Relaxed structures: La4HfZrO10

One point defect at a time was put into La4HfZrO10: O vacancy (next to 1 Hf); Hf interstitial. The perfect cell has 48 atoms. Its lattice was held, and the atoms relaxed.

La4HfZrO10 (Amm2), relaxed in HSE06:
{"group": "Amm2", "cell": {"a": 11.164, "b": 4.201, "c": 11.967}, "sites": [["Hf", "2a", 0, 0, 0.1695], ["La", "4c", 0.1782, 0, 0.8612], ["La", "4c", 0.3208, 0, 0.1391], ["O", "2a", 0, 0, 0.7178], ["O", "2b", 0.5, 0, 0.2799], ["O", "4c", 0.1295, 0, 0.0505], ["O", "4c", 0.1531, 0, 0.2816], ["O", "4c", 0.3446, 0, 0.719], ["O", "4c", 0.3703, 0, 0.9497], ["Zr", "2b", 0.5, 0, 0.8309]]}

La4HfZrO10 (Amm2), relaxed in r2SCAN+D3(BJ):
{"group": "Amm2", "cell": {"a": 11.139, "b": 4.191, "c": 12.014}, "sites": [["Hf", "2a", 0, 0, 0.1691], ["La", "4c", 0.1772, 0, 0.8615], ["La", "4c", 0.3211, 0, 0.1388], ["O", "2a", 0, 0, 0.716], ["O", "2b", 0.5, 0, 0.2808], ["O", "4c", 0.1293, 0, 0.0504], ["O", "4c", 0.1527, 0, 0.2811], ["O", "4c", 0.3439, 0, 0.7196], ["O", "4c", 0.3699, 0, 0.95], ["Zr", "2b", 0.5, 0, 0.8313]]}

A neutral O vacancy (next to 1 Hf) in La4HfZrO10 (Amm2), 48-atom cell, relaxed in HSE06:
47
Lattice="0 6.3019 5.9835 0 6.3019 -5.9835 -11.1636 0 0" pbc="T T T"
O -7.071 6.302 -5.368
O -4.146 6.302 -5.406
La -1.96 6.302 -4.364
La -9.165 6.302 -4.238
Zr -5.579 6.302 -3.967
O -5.582 4.204 -3.362
O -1.706 4.215 -3.374
O -5.582 8.399 -3.362
O -1.706 8.389 -3.374
O -9.439 4.198 -3.337
O -9.439 8.406 -3.337
O -11.155 6.302 -2.603
O -7.294 6.302 -2.597
O -3.842 6.302 -2.648
Hf -0.001 4.208 -2.016
Hf -0.001 8.396 -2.016
La -3.582 4.208 -1.685
La -3.582 8.395 -1.685
La -7.583 4.195 -1.64
La -7.583 8.409 -1.64
O -1.456 4.197 -0.614
O -9.73 4.276 -0.582
O -9.73 8.328 -0.582
O -1.456 8.407 -0.614
O -7.047 4.2 0.617
O -4.142 4.179 0.582
O -7.047 8.404 0.617
O -4.142 8.425 0.582
La -1.991 4.183 1.645
La -1.991 8.42 1.645
La -9.176 4.208 1.685
La -9.176 8.396 1.685
Zr -5.578 4.188 2.013
Zr -5.578 8.416 2.013
O -5.575 6.302 2.607
O -1.705 6.302 2.58
O -9.425 6.302 2.739
O -3.844 4.197 3.344
O -3.844 8.407 3.344
O -7.294 4.205 3.378
O -0.014 4.21 3.354
O -7.294 8.399 3.378
O -0.014 8.394 3.354
Hf -0.045 6.302 3.923
La -7.507 6.302 4.324
La -3.604 6.302 4.294
O -1.479 6.302 5.325

A neutral O vacancy (next to 1 Hf) in La4HfZrO10 (Amm2), 48-atom cell, relaxed in PBEsol:
47
Lattice="0 6.2738 5.9752 0 6.2738 -5.9752 -11.0825 0 0" pbc="T T T"
O -7.04 6.274 -5.363
O -4.11 6.274 -5.405
La -1.944 6.274 -4.358
La -9.102 6.274 -4.221
Zr -5.541 6.274 -3.962
O -5.544 4.187 -3.351
O -1.708 4.197 -3.358
O -5.544 8.361 -3.351
O -1.708 8.351 -3.358
O -9.357 4.178 -3.325
O -9.357 8.369 -3.325
O -3.798 6.274 -2.66
O -11.073 6.274 -2.601
O -7.265 6.274 -2.607
Hf -0.001 4.188 -2.014
Hf -0.001 8.359 -2.014
La -3.558 4.191 -1.686
La -3.558 8.357 -1.686
La -7.528 4.175 -1.636
La -7.528 8.372 -1.636
O -1.45 4.177 -0.612
O -9.656 4.264 -0.578
O -9.656 8.283 -0.578
O -1.45 8.37 -0.612
O -7.003 4.184 0.612
O -4.103 4.157 0.576
O -7.003 8.364 0.612
O -4.103 8.391 0.576
La -1.973 4.16 1.64
La -1.973 8.387 1.64
La -9.112 4.192 1.685
La -9.112 8.355 1.685
Zr -5.536 4.167 2.012
Zr -5.536 8.381 2.012
O -5.537 6.274 2.612
O -1.704 6.274 2.589
O -9.336 6.274 2.768
O -3.798 4.178 3.328
O -0.013 4.192 3.349
O -3.798 8.369 3.328
O -0.013 8.356 3.349
O -7.258 4.186 3.362
O -7.258 8.362 3.362
Hf -0.054 6.274 3.902
La -7.431 6.274 4.316
La -3.577 6.274 4.286
O -1.463 6.274 5.323

A neutral O vacancy (next to 1 Hf) in La4HfZrO10 (Amm2), 48-atom cell, relaxed in r2SCAN:
47
Lattice="0 6.3074 6.0141 0 6.3074 -6.0141 -11.1699 0 0" pbc="T T T"
O -7.085 6.307 -5.393
O -4.146 6.307 -5.437
La -1.952 6.307 -4.39
La -9.175 6.307 -4.252
Zr -5.582 6.307 -3.993
O -5.587 4.208 -3.388
O -1.703 4.219 -3.386
O -5.587 8.406 -3.388
O -1.703 8.396 -3.386
O -9.448 4.2 -3.348
O -9.448 8.415 -3.348
O -3.837 6.307 -2.671
O -11.163 6.307 -2.601
O -7.306 6.307 -2.615
Hf -0.001 4.212 -2.022
Hf -0.001 8.403 -2.022
La -3.587 4.212 -1.695
La -3.587 8.403 -1.695
La -7.585 4.198 -1.645
La -7.585 8.417 -1.645
O -1.455 4.198 -0.62
O -9.739 4.288 -0.586
O -9.739 8.327 -0.586
O -1.455 8.417 -0.62
O -7.056 4.203 0.619
O -4.141 4.181 0.581
O -7.056 8.412 0.619
O -4.141 8.434 0.581
La -1.983 4.185 1.649
La -1.983 8.43 1.649
La -9.191 4.214 1.693
La -9.191 8.401 1.693
Zr -5.581 4.191 2.018
Zr -5.581 8.424 2.018
O -5.58 6.307 2.61
O -1.699 6.307 2.597
O -9.43 6.307 2.771
O -7.304 4.209 3.389
O -3.839 4.201 3.352
O -0.014 4.214 3.392
O -7.304 8.406 3.389
O -3.839 8.414 3.352
O -0.014 8.401 3.392
Hf -0.049 6.307 3.942
La -7.502 6.307 4.348
La -3.608 6.307 4.316
O -1.476 6.307 5.35

A neutral O vacancy (next to 1 Hf) in La4HfZrO10 (Amm2), 48-atom cell, relaxed in r2SCAN+D3(BJ):
47
Lattice="0 6.286 6.007 0 6.286 -6.007 -11.1386 0 0" pbc="T T T"
O -7.069 6.286 -5.389
O -4.136 6.286 -5.433
La -1.948 6.286 -4.384
La -9.156 6.286 -4.257
Zr -5.569 6.286 -3.99
O -5.572 4.194 -3.386
O -1.699 4.203 -3.38
O -5.572 8.377 -3.386
O -1.699 8.369 -3.38
O -9.422 4.187 -3.346
O -9.422 8.385 -3.346
O -3.827 6.286 -2.669
O -11.133 6.286 -2.598
O -7.288 6.286 -2.616
Hf -0.001 4.197 -2.019
Hf -0.001 8.375 -2.019
La -3.579 4.198 -1.69
La -3.579 8.374 -1.69
La -7.562 4.184 -1.643
La -7.562 8.388 -1.643
O -1.452 4.187 -0.617
O -9.711 4.278 -0.584
O -9.711 8.294 -0.584
O -1.452 8.385 -0.617
O -7.037 4.188 0.616
O -4.128 4.165 0.58
O -7.037 8.383 0.616
O -4.128 8.407 0.58
La -1.974 4.172 1.647
La -1.974 8.4 1.647
La -9.167 4.2 1.688
La -9.167 8.372 1.688
Zr -5.565 4.177 2.014
Zr -5.565 8.395 2.014
O -5.564 6.286 2.603
O -1.691 6.286 2.599
O -9.401 6.286 2.767
O -3.827 4.187 3.347
O -3.827 8.385 3.347
O -7.284 4.195 3.383
O -0.011 4.199 3.396
O -7.284 8.377 3.383
O -0.011 8.373 3.396
Hf -0.042 6.286 3.946
La -7.481 6.286 4.345
La -3.598 6.286 4.313
O -1.47 6.286 5.35

A neutral Hf interstitial in La4HfZrO10 (Amm2), 48-atom cell, relaxed in HSE06:
49
Lattice="0 6.3019 5.9835 0 6.3019 -5.9835 -11.1636 0 0" pbc="T T T"
O -7.036 6.781 -5.293
O -4.128 6.781 -5.293
La -9.19 6.339 -4.287
La -1.974 6.339 -4.287
Zr -5.582 6.322 -3.689
O -5.582 4.198 -3.424
O -9.497 4.253 -3.361
O -1.667 4.253 -3.361
O -9.45 8.443 -3.367
O -1.714 8.443 -3.367
O -5.582 8.476 -3.263
O 0 6.357 -2.606
O -7.286 6.289 -2.484
O -3.878 6.289 -2.484
Hf 0 4.242 -1.993
Hf 0 8.441 -2.04
La -7.535 4.112 -1.636
La -3.628 4.112 -1.636
La -7.601 8.451 -1.596
La -3.563 8.451 -1.596
O -9.698 4.251 -0.564
O -1.465 4.251 -0.564
O -9.724 8.447 -0.626
O -1.44 8.447 -0.626
Zr -5.582 2.069 0.483
O -7.026 8.46 0.583
O -4.137 8.46 0.583
O -6.969 3.842 0.729
O -4.195 3.842 0.729
La -9.18 4.235 1.69
La -1.983 4.235 1.69
La -9.256 8.445 1.658
La -1.907 8.445 1.658
Zr -5.582 8.47 2.047
Hf -5.582 4.361 2.27
O -5.582 6.368 2.516
O -9.497 6.325 2.61
O -1.667 6.325 2.61
O -7.538 8.442 3.172
O -3.626 8.442 3.172
O 0 4.222 3.364
O -7.261 4.308 3.477
O -3.903 4.308 3.477
O 0 8.44 3.455
Hf 0 6.328 3.981
La -7.572 6.464 4.342
La -3.591 6.464 4.342
O -9.714 6.312 5.416
O -1.45 6.312 5.416

A neutral Hf interstitial in La4HfZrO10 (Amm2), 48-atom cell, relaxed in PBEsol:
49
Lattice="0 6.2738 5.9752 0 6.2738 -5.9752 -11.0825 0 0" pbc="T T T"
O -6.981 6.765 -5.295
O -4.102 6.765 -5.295
La -9.123 6.312 -4.282
La -1.96 6.312 -4.282
Zr -5.541 6.28 -3.675
O -5.541 4.172 -3.395
O -9.363 8.405 -3.352
O -1.72 8.405 -3.352
O -9.408 4.232 -3.344
O -1.674 4.232 -3.344
O -5.541 8.442 -3.28
O 0 6.328 -2.609
O -7.254 6.263 -2.502
O -3.828 6.263 -2.502
Hf 0 4.222 -1.993
Hf 0 8.405 -2.041
La -7.492 4.099 -1.636
La -3.59 4.099 -1.636
La -7.543 8.414 -1.598
La -3.54 8.414 -1.598
O -9.628 4.234 -0.562
O -1.454 4.234 -0.562
O -9.651 8.413 -0.623
O -1.432 8.413 -0.623
Zr -5.541 2.078 0.487
O -6.99 8.418 0.586
O -4.092 8.418 0.586
O -6.922 3.823 0.712
O -4.16 3.823 0.712
La -9.113 4.217 1.687
La -1.97 4.217 1.687
La -9.193 8.406 1.654
La -1.889 8.406 1.654
Zr -5.541 8.425 2.049
Hf -5.541 4.336 2.272
O -5.541 6.347 2.545
O -9.409 6.299 2.621
O -1.674 6.299 2.621
O -7.483 8.402 3.178
O -3.599 8.402 3.178
O 0 4.204 3.352
O -7.23 4.284 3.453
O -3.852 4.284 3.453
O 0 8.401 3.454
Hf 0 6.301 3.974
La -7.522 6.429 4.335
La -3.56 6.429 4.335
O -9.641 6.278 5.411
O -1.442 6.278 5.411

A neutral Hf interstitial in La4HfZrO10 (Amm2), 48-atom cell, relaxed in r2SCAN:
49
Lattice="0 6.3074 6.0141 0 6.3074 -6.0141 -11.1699 0 0" pbc="T T T"
O -7.049 6.807 -5.323
O -4.121 6.807 -5.323
La -9.205 6.345 -4.311
La -1.965 6.345 -4.311
Zr -5.585 6.325 -3.708
O -5.585 4.198 -3.443
O -9.502 4.256 -3.368
O -1.668 4.256 -3.368
O -9.457 8.45 -3.378
O -1.713 8.45 -3.378
O -5.585 8.489 -3.283
O 0 6.362 -2.598
O -7.297 6.295 -2.509
O -3.873 6.295 -2.509
Hf 0 4.243 -1.997
Hf 0 8.45 -2.045
La -7.543 4.118 -1.646
La -3.627 4.118 -1.646
La -7.602 8.461 -1.606
La -3.568 8.461 -1.606
O -9.707 4.252 -0.569
O -1.463 4.252 -0.569
O -9.733 8.459 -0.63
O -1.437 8.459 -0.63
Zr -5.585 2.072 0.48
O -7.037 8.469 0.586
O -4.133 8.469 0.586
O -6.971 3.837 0.733
O -4.199 3.837 0.733
La -9.191 4.238 1.697
La -1.979 4.238 1.697
La -9.272 8.452 1.664
La -1.898 8.452 1.664
Zr -5.585 8.475 2.052
Hf -5.585 4.366 2.278
O -5.585 6.371 2.521
O -9.503 6.331 2.631
O -1.667 6.331 2.631
O -7.544 8.449 3.19
O -3.626 8.449 3.19
O 0 4.226 3.397
O -7.267 4.311 3.478
O -3.903 4.311 3.478
O 0 8.446 3.494
Hf 0 6.332 4.006
La -7.58 6.465 4.362
La -3.59 6.465 4.362
O -9.724 6.309 5.442
O -1.446 6.309 5.442

A neutral Hf interstitial in La4HfZrO10 (Amm2), 48-atom cell, relaxed in r2SCAN+D3(BJ):
49
Lattice="0 6.286 6.007 0 6.286 -6.007 -11.1386 0 0" pbc="T T T"
O -7.029 6.782 -5.317
O -4.11 6.782 -5.317
La -9.18 6.322 -4.308
La -1.958 6.322 -4.308
Zr -5.569 6.302 -3.708
O -9.474 4.241 -3.362
O -5.569 4.187 -3.442
O -1.664 4.241 -3.362
O -9.43 8.42 -3.373
O -1.709 8.42 -3.373
O -5.569 8.461 -3.282
O 0 6.339 -2.592
O -7.277 6.274 -2.508
O -3.862 6.274 -2.508
Hf 0 4.229 -1.993
Hf 0 8.421 -2.043
La -7.521 4.105 -1.643
La -3.618 4.105 -1.643
La -7.578 8.432 -1.602
La -3.561 8.432 -1.602
O -9.679 4.238 -0.566
O -1.46 4.238 -0.566
O -9.705 8.433 -0.628
O -1.434 8.433 -0.628
Zr -5.569 2.069 0.473
O -7.018 8.438 0.586
O -4.121 8.438 0.586
O -6.953 3.826 0.73
O -4.186 3.826 0.73
La -9.167 4.224 1.693
La -1.972 4.224 1.693
La -9.248 8.423 1.659
La -1.891 8.423 1.659
Zr -5.569 8.444 2.052
Hf -5.569 4.349 2.273
O -5.569 6.351 2.521
O -9.476 6.31 2.629
O -1.663 6.31 2.629
O -7.523 8.42 3.184
O -3.616 8.42 3.184
O 0 4.212 3.395
O -7.249 4.296 3.473
O -3.889 4.296 3.473
O 0 8.417 3.495
Hf 0 6.31 4.002
La -7.556 6.442 4.358
La -3.582 6.442 4.358
O -9.695 6.285 5.438
O -1.443 6.285 5.438
